Computed properties of Ca2Au3Zn6 (P-62m)

The starting structure is a calculated one from the Alexandria database (agm005618335).

r2SCAN: meta-GGA DFT (our DFT code), gave the structure
PBEsol: plane-wave DFT (our DFT code), relaxed for itself
PET-OMat-S: machine-learned potential, relaxed for itself

Computing times, on virtual CPUs of a shared AMD EPYC server
Method | k-points | One run
r2SCAN (our DFT code) | 5×5×7 | 77 s on 1 CPU
r2SCAN (VASP) | 5×5×7 | not given
PBEsol (our DFT code) | 5×5×7 | 46 s on 1 CPU
r2SCAN+SOC (our DFT code) | 5×5×7 | 2 min on 2 CPUs
HSE06 (our DFT code) | 5×5×7 | 2.4 min on 8 CPUs
PET-OMat-S | n/a | under 1 s on 1 CPU
One run is the wall time to compute the 11-atom cell from scratch, at fixed geometry with those k-points, plus any analysis of its bands, orbitals and charges, which differs between methods.

The density of states is a broadened average over interpolated bands, and can be 20% or more from the value at the Fermi level itself.

The crystal is hexagonal, P-62m (No. 189), with a = 7.714 Å, c = 4.107 Å. Its sites are Ca 2c (1/3, 2/3, 0); Zn 3f (0, 0.1889, 0), 3g (0, 0.7267, 1/2); Au 3g (0, 0.3938, 1/2).

Property | r2SCAN | PBEsol | PET-OMat-S
Formation energy (eV/atom) | −0.430 | −0.384 | −0.417
Volume per atom (Å³) | 19.24 | 18.81 | 20.08
Bulk modulus (GPa) | n/a | 69 | 55
Density of states within 0.4 eV of E_F (states/eV per atom) | 0.36 | 0.37 | n/a
Highest phonon at Γ (cm⁻¹) | n/a | 216 | 201

It has no band gap in r2SCAN. It has none in HSE06 either. With 6×6×10 k-points in place of 5×5×7, r2SCAN gives a density of states within 0.4 eV of E_F of 0.39 states/eV per atom.

At 0 K, PBEsol finds no imaginary vibration at the zone centre.